Relaxed structures: MnNi2Al

In MnNi2Al, every Mn atom was replaced by Ti or Ru. Each began in the structure of MnNi2Al, and the atoms and the lattice relaxed within its symmetry.

RuNi2Al (Fm-3m), held on the lattice of MnNi2Al, spin-polarized, relaxed in PBEsol (Quantum ESPRESSO):
{"group": "Fm-3m", "cell": {"a": 5.712}, "sites": [["Al", "4a", 0, 0, 0], ["Ni", "8c", 0.25, 0.25, 0.25], ["Ru", "4b", 0, 0, 0.5]]}
